Relaxed structures: Sc5CSe4

In Sc5CSe4, one Se atom in 12 was replaced by S, Br or I. All runs used one cell of 30 atoms, in which the atoms and the lattice relaxed.

Sc5CSe4 (I4/m), relaxed in HSE06:
{"group": "I4/m", "cell": {"a": 8.44, "c": 5.288}, "sites": [["C", "2b", 0, 0, 0.5], ["Sc", "2a", 0, 0, 0], ["Sc", "8h", 0.0876, 0.252, 0.5], ["Se", "8h", 0.0933, 0.3056, 0]]}

S substituting for Se in Sc5CSe4 (I4/m), 1 in 12, relaxed in r2SCAN:
30
Lattice="0.0251 8.4275 0 8.4297 0.0251 0 -4.2274 -4.2263 -7.9657" pbc="T T T"
Sc 0.006 -0.004 -5.489
C 4.213 4.231 -5.392
Sc 2.065 4.972 -5.394
Se -0.803 -2.567 -5.302
Sc 4.927 -2.068 -5.324
Se 2.565 -0.776 -5.303
Se -2.561 0.782 -5.287
Sc 3.482 2.105 -5.326
Se 0.79 2.571 -5.31
Sc -2.089 3.474 -5.323
Se 3.424 1.659 -2.663
Se 6.792 3.451 -2.663
Se 1.667 5.008 -2.678
Se 5.017 6.797 -2.656
Sc 2.114 -0.727 -2.643
C -0.014 0.005 -2.573
Sc 6.267 0.77 -2.572
Sc 0.725 2.133 -2.642
Sc -0.72 6.306 -2.639
Sc 4.233 4.223 -2.477
Sc 8.369 0.042 0
S 5.891 0.832 0
Sc 3.554 2.037 0
Se 0.828 2.563 0
Sc 6.399 3.43 0
C 4.246 4.219 0
Sc 2.101 4.957 0
Se 7.673 5.863 0
Sc 5.001 6.381 0
Se 2.587 7.653 0

S substituting for Se in Sc5CSe4 (I4/m), 1 in 12, relaxed in PBEsol:
30
Lattice="0.0261 8.317 0 8.3258 0.0261 0 -4.176 -4.1716 -7.8546" pbc="T T T"
Sc 0.004 -0.001 -5.29
C 4.16 4.176 -5.266
Sc 2.027 4.933 -5.313
Se -0.776 -2.552 -5.23
Sc 4.889 -2.028 -5.244
Se 2.551 -0.739 -5.231
Se -2.551 0.747 -5.216
Sc 3.41 2.065 -5.246
Se 0.754 2.558 -5.237
Sc -2.053 3.401 -5.242
Sc 2.096 -0.744 -2.613
C -0.016 0.004 -2.588
Se 3.4 1.62 -2.624
Sc 0.739 2.118 -2.611
Se 6.727 3.432 -2.623
Sc 4.18 4.17 -2.565
Se 1.625 4.918 -2.639
Sc -0.74 6.211 -2.608
Se 4.93 6.73 -2.617
Sc 6.177 0.787 -2.542
Sc 8.263 0.041 0
S 5.809 0.803 0
Sc 3.509 2.011 0
Se 0.813 2.537 0
Sc 6.327 3.37 0
C 4.202 4.167 0
Sc 2.086 4.904 0
Se 7.601 5.77 0
Sc 4.961 6.307 0
Se 2.565 7.569 0

S substituting for Se in Sc5CSe4 (I4/m), 1 in 12, relaxed in HSE06:
30
Lattice="0.0286 8.3952 0 8.4016 0.0286 0 -4.2151 -4.2119 -7.9463" pbc="T T T"
Sc 0.011 -0.006 -5.518
C 4.201 4.216 -5.401
Sc 2.06 4.959 -5.388
Se -0.799 -2.563 -5.288
Sc 4.908 -2.062 -5.314
Se 2.564 -0.763 -5.288
Se -2.556 0.772 -5.273
Sc 3.466 2.105 -5.316
Se 0.78 2.568 -5.296
Sc -2.089 3.459 -5.311
Se 3.416 1.649 -2.658
Se 6.779 3.449 -2.658
Se 1.659 4.984 -2.673
Sc 2.098 -0.724 -2.635
Sc 6.246 0.775 -2.559
Sc 0.722 2.121 -2.632
Sc -0.72 6.288 -2.63
Se 4.995 6.78 -2.65
C -0.014 0.004 -2.545
Sc 4.226 4.206 -2.428
Sc 8.333 0.047 0
S 5.864 0.821 0
Sc 3.546 2.033 0
Se 0.824 2.559 0
Sc 6.383 3.409 0
C 4.236 4.207 0
Sc 2.104 4.943 0
Se 7.663 5.833 0
Sc 4.997 6.357 0
Se 2.587 7.631 0

Br substituting for Se in Sc5CSe4 (I4/m), 1 in 12, relaxed in r2SCAN:
30
Lattice="-0.0269 8.5105 0 8.465 -0.0269 0 -4.2191 -4.2418 -7.9667" pbc="T T T"
Se -0.759 -2.601 -5.33
Sc 5.001 -2.129 -5.3
Se 2.582 -0.83 -5.325
Sc -0.002 -0.007 -5.263
Se -2.586 0.806 -5.333
Sc 3.492 2.1 -5.298
Se 0.799 2.596 -5.328
Sc -2.094 3.519 -5.302
C 4.233 4.241 -5.303
Sc 2.111 4.978 -5.215
Sc 6.357 0.709 -2.752
Sc 2.152 -0.75 -2.664
C 0.014 0 -2.664
Sc 0.755 2.14 -2.667
Sc 4.217 4.235 -2.704
Sc -0.753 6.369 -2.669
Se 3.46 1.641 -2.636
Se 6.801 3.412 -2.641
Se 1.633 5.047 -2.634
Se 5.018 6.838 -2.638
Br 5.872 0.807 0
Sc 3.37 2.145 0
Se 0.714 2.6 0
Sc 6.327 3.579 0
C 4.182 4.226 0
Sc 2.038 4.993 0
Se 7.626 5.937 0
Sc 4.902 6.308 0
Se 2.6 7.706 0
Sc 0.069 8.492 0

Br substituting for Se in Sc5CSe4 (I4/m), 1 in 12, relaxed in PBEsol:
30
Lattice="-0.0254 8.3894 0 8.3466 -0.0254 0 -4.1606 -4.182 -7.8734" pbc="T T T"
Se -0.722 -2.581 -5.269
Se 2.565 -0.788 -5.261
Se -2.566 0.769 -5.268
Se 0.765 2.575 -5.267
Sc 4.958 -2.085 -5.238
Sc -0.002 -0.007 -5.218
Sc 3.421 2.058 -5.235
Sc -2.052 3.444 -5.24
C 4.174 4.182 -5.245
Sc 2.073 4.934 -5.161
Sc 6.259 0.727 -2.712
Sc 4.159 4.175 -2.656
Sc 2.134 -0.763 -2.633
C 0.014 0 -2.628
Se 3.439 1.601 -2.604
Sc 0.772 2.123 -2.636
Se 6.726 3.394 -2.612
Se 1.595 4.951 -2.605
Sc -0.765 6.265 -2.639
Se 4.925 6.757 -2.606
Br 5.771 0.768 0
Sc 3.297 2.097 0
Se 0.677 2.582 0
Sc 6.249 3.497 0
C 4.123 4.164 0
Sc 1.993 4.948 0
Se 7.544 5.835 0
Sc 4.858 6.228 0
Se 2.579 7.62 0
Sc 0.062 8.376 0

Br substituting for Se in Sc5CSe4 (I4/m), 1 in 12, relaxed in HSE06:
30
Lattice="-0.0369 8.4879 0 8.4413 -0.0369 0 -4.2022 -4.2255 -7.9343" pbc="T T T"
Se -0.744 -2.601 -5.309
Sc 4.997 -2.133 -5.28
Se 2.583 -0.828 -5.304
Se -2.588 0.803 -5.311
Sc 3.475 2.095 -5.276
Se 0.788 2.595 -5.305
Sc -2.1 3.514 -5.283
C 4.217 4.226 -5.284
Sc -0.003 -0.008 -5.227
Sc 2.107 4.961 -5.196
Sc 2.139 -0.749 -2.651
Sc 6.346 0.699 -2.739
Sc 0.758 2.129 -2.654
Sc 4.199 4.217 -2.707
Sc -0.764 6.357 -2.659
C 0.015 0 -2.65
Se 3.458 1.625 -2.625
Se 6.786 3.398 -2.631
Se 1.615 5.028 -2.624
Se 4.99 6.82 -2.629
Br 5.847 0.798 0
Sc 3.354 2.139 0
Se 0.7 2.601 0
Sc 6.289 3.561 0
C 4.162 4.21 0
Sc 2.035 4.974 0
Se 7.601 5.905 0
Sc 4.883 6.28 0
Se 2.595 7.685 0
Sc 0.063 8.471 0

I substituting for Se in Sc5CSe4 (I4/m), 1 in 12, relaxed in r2SCAN:
30
Lattice="-0.0524 8.5478 0 8.5219 -0.0524 0 -4.2348 -4.2477 -8.0048" pbc="T T T"
Se -0.773 -2.602 -5.358
Se 2.598 -0.85 -5.35
Se -2.605 0.823 -5.383
Sc 5.042 -2.16 -5.323
Sc 0.001 -0.006 -5.286
Sc 3.516 2.094 -5.315
Se 0.809 2.597 -5.342
Sc -2.119 3.547 -5.323
C 4.268 4.239 -5.3
Sc 2.147 4.974 -5.173
Sc 6.434 0.673 -2.831
Sc 2.168 -0.753 -2.681
C 0.033 -0.009 -2.704
Sc 0.755 2.14 -2.681
Se 6.833 3.398 -2.655
Sc 4.236 4.242 -2.719
Sc -0.771 6.394 -2.689
Se 5.044 6.845 -2.663
Se 3.462 1.645 -2.647
Se 1.63 5.071 -2.622
I 5.872 0.748 0
Sc 3.333 2.182 0
Se 0.689 2.616 0
Sc 6.341 3.631 0
C 4.178 4.249 0
Sc 2.036 5.012 0
Se 7.659 5.956 0
Sc 4.907 6.323 0
Se 2.594 7.715 0
Sc 0.09 8.519 0

I substituting for Se in Sc5CSe4 (I4/m), 1 in 12, relaxed in PBEsol:
30
Lattice="-0.0487 8.4256 0 8.3935 -0.0487 0 -4.1724 -4.1884 -7.9113" pbc="T T T"
Se -0.725 -2.586 -5.299
Sc 4.995 -2.113 -5.26
Se 2.578 -0.808 -5.288
Se -2.583 0.784 -5.32
Sc 3.441 2.053 -5.252
Se 0.772 2.578 -5.284
Sc -2.069 3.47 -5.261
Sc -0.001 -0.006 -5.244
C 4.206 4.181 -5.244
Sc 2.105 4.932 -5.117
Sc 6.326 0.695 -2.794
Sc 2.152 -0.767 -2.65
C 0.033 -0.007 -2.668
Sc 0.774 2.124 -2.652
Sc 4.172 4.182 -2.667
Sc -0.78 6.29 -2.659
Se 3.447 1.603 -2.612
Se 6.75 3.38 -2.623
Se 1.589 4.972 -2.591
Se 4.945 6.766 -2.627
I 5.767 0.718 0
Sc 3.25 2.13 0
Se 0.64 2.6 0
Sc 6.259 3.555 0
C 4.113 4.181 0
Sc 1.984 4.966 0
Se 7.568 5.863 0
Sc 4.854 6.236 0
Se 2.576 7.631 0
Sc 0.089 8.404 0

I substituting for Se in Sc5CSe4 (I4/m), 1 in 12, relaxed in HSE06:
30
Lattice="-0.0651 8.5225 0 8.4973 -0.0651 0 -4.2161 -4.2287 -7.9718" pbc="T T T"
Se -2.607 0.821 -5.36
Se -0.754 -2.601 -5.337
Sc 5.039 -2.164 -5.303
Se 2.599 -0.848 -5.328
Sc 3.496 2.087 -5.293
Se 0.796 2.596 -5.319
Sc -2.126 3.542 -5.305
C 4.252 4.22 -5.283
Sc -0.001 -0.006 -5.248
Sc 2.14 4.955 -5.154
Sc 6.421 0.662 -2.817
Sc 2.155 -0.752 -2.667
C 0.036 -0.009 -2.689
Sc 0.758 2.13 -2.669
Sc 4.215 4.223 -2.724
Sc -0.785 6.38 -2.679
Se 5.012 6.825 -2.653
Se 3.462 1.628 -2.635
Se 6.815 3.38 -2.644
Se 1.609 5.05 -2.612
I 5.844 0.734 0
Sc 3.319 2.173 0
Se 0.673 2.615 0
Sc 6.3 3.608 0
C 4.155 4.232 0
Sc 2.034 4.989 0
Se 7.63 5.92 0
Sc 4.887 6.293 0
Se 2.585 7.691 0
Sc 0.078 8.496 0
